Relaxed structures: Te

In pure Te, one Te atom in 27 was replaced by As or Se. All runs used one cell of 27 atoms, in which the atoms and the lattice relaxed.

Te (P3121), relaxed in PBE+D3(BJ) (VASP):
{"group": "P3_121", "cell": {"a": 4.374, "c": 5.936}, "sites": [["Te", "3a", 0, 0.2782, "2/3"]]}

As substituting for Te in Te (P3121), 1 in 27, relaxed in PBE+D3(BJ) (VASP):
27
Lattice="-6.511 -3.754 5.6535 0 7.8624 5.8838 -6.511 3.754 -5.6535" pbc="T T T"
As -5.254 3.793 -3.743
Te -6.979 4.887 -1.961
Te -2.792 2.745 0.084
Te -7.101 2.753 0.078
Te -11.472 2.556 0.2
Te -9.31 6.608 0.154
Te -4.969 6.594 0.155
Te -6.979 10.563 0.358
Te -7.466 0.039 1.91
Te -3.136 0.039 1.91
Te -9.665 3.884 2.001
Te -5.297 3.898 2.014
Te -0.978 3.902 1.997
Te -3.154 7.811 2.05
Te -7.489 7.793 2.053
Te -9.318 1.192 3.793
Te -4.954 1.128 3.852
Te -11.48 5.101 3.895
Te -7.137 5.093 3.893
Te -2.799 5.087 3.896
Te -4.961 9.139 3.85
Te -9.303 8.95 3.966
Te -7.137 2.849 5.811
Te -9.318 6.749 5.911
Te -4.954 6.813 5.852
Te -5.297 4.043 7.69
Te -7.101 5.189 9.626

Se substituting for Te in Te (P3121), 1 in 27, relaxed in PBE+D3(BJ) (VASP):
27
Lattice="-6.5282 -3.7679 5.9467 0 7.5017 5.9248 -6.5282 3.7679 -5.9467" pbc="T T T"
Se -5.499 3.764 -3.967
Te -7.092 4.777 -2.054
Te -11.469 2.68 -0.01
Te -7.13 2.709 -0.007
Te -2.784 2.717 -0.011
Te -9.242 6.445 -0.033
Te -4.949 6.455 -0.024
Te -7.092 10.252 0.045
Te -7.534 -0.004 1.98
Te -3.135 -0.004 1.98
Te -5.323 3.748 1.997
Te -9.657 3.75 1.968
Te -0.929 3.757 1.958
Te -7.458 7.505 1.98
Te -3.129 7.512 1.97
Te -9.37 1.027 3.938
Te -9.312 8.545 3.949
Te -4.941 8.581 3.947
Te -4.947 1.034 3.979
Te -11.477 4.807 3.961
Te -7.154 4.81 3.965
Te -2.714 4.817 3.971
Te -7.154 2.684 5.919
Te -9.37 6.467 5.946
Te -4.947 6.46 5.905
Te -5.323 3.746 7.888
Te -7.13 4.785 9.892
